Computed properties of Re2GaC (R3m)

Re2GaC was modelled from Mo2GaC (R3m) by replacing Mo by Re.

How was it computed?
The geometry is from r2SCAN (our DFT code, 500 eV cutoff) under symmetry constraints. Single-point runs followed with RPA@r2SCAN (VASP). Values from the hybrid HSE06 (our DFT code) and the machine-learned potential SevenNet-0 follow a separate relaxation.

Computing times, on virtual CPUs of a shared AMD EPYC server
Method | k-points | One run
r2SCAN (our DFT code) | 14×14×14 | 89 s on 1 CPU
r2SCAN (VASP) | 14×14×14 | not given
r2SCAN+rVV10 (VASP) | 14×14×14 | not given
HSE06 (our DFT code) | 11×11×11 | 44 s on 6 CPUs
HISS (our DFT code) | 11×11×11 | 57 s on 6 CPUs
RPA@r2SCAN (VASP) | n/a | not given
SevenNet-0 | n/a | under 1 s on 1 CPU
One run is the wall time to compute the 4-atom cell from scratch, at fixed geometry with those k-points, plus any analysis of its bands, orbitals and charges, which differs between methods. The RPA's time for a cell covers about twenty starts of its program, on the primitive cell and several k-meshes, which count as one run.

The formation energy's elemental references include diamond-cubic C. The RPA's numerical error is about 5 meV per atom in a crystal with a clear gap and 15 in one without, or at times three times that, so it doesn't resolve smaller differences. The Fermi velocity is from interpolated bands, which at times puts it 10 to 20% too low. HSE06 tends to make a metal's bands too wide and its moments too large, so a GGA is often nearer to measurement. The density of states is a broadened average over interpolated bands, and can be 20% or more from the value at the Fermi level itself.

Where are the atoms?
The crystal is trigonal (R3m). Its primitive cell in POSCAR format:
Re2GaC
1.0
2.8526 0 0
-1.4263 -2.4704 0
0 1.647 -7.0321
C Ga Re
1 1 2
Direct
0.6064 0.2129 0.8193
0.4403 0.8807 0.321
0.005 0.0099 0.0149
0.2086 0.4171 0.6257

What does the calculation predict?
Property | r2SCAN | HSE06 | RPA@r2SCAN | SevenNet-0
Formation energy (eV/atom) | 0.322 | 0.330 | 0.309 | 0.089
Volume per atom (Å³) | 12.39 | 12.30 | n/a | 12.99
Density of states at E_F (states/eV per atom) | 0.74 | 0.61 | n/a | n/a
Highest phonon at Γ (cm⁻¹) | 673 | 715 | n/a | 679
Mean Fermi velocity (10⁵ m/s) | 3.7 | 4.1 | n/a | n/a

It has no band gap in r2SCAN, and the states at the Fermi level are mainly Re d. It has none in HSE06 or HISS either.

What is known of its stability?
At 0 K, r2SCAN finds it unstable, with imaginary vibration at the zone centre (down to 56i cm⁻¹). In r2SCAN it is unstable against its elements.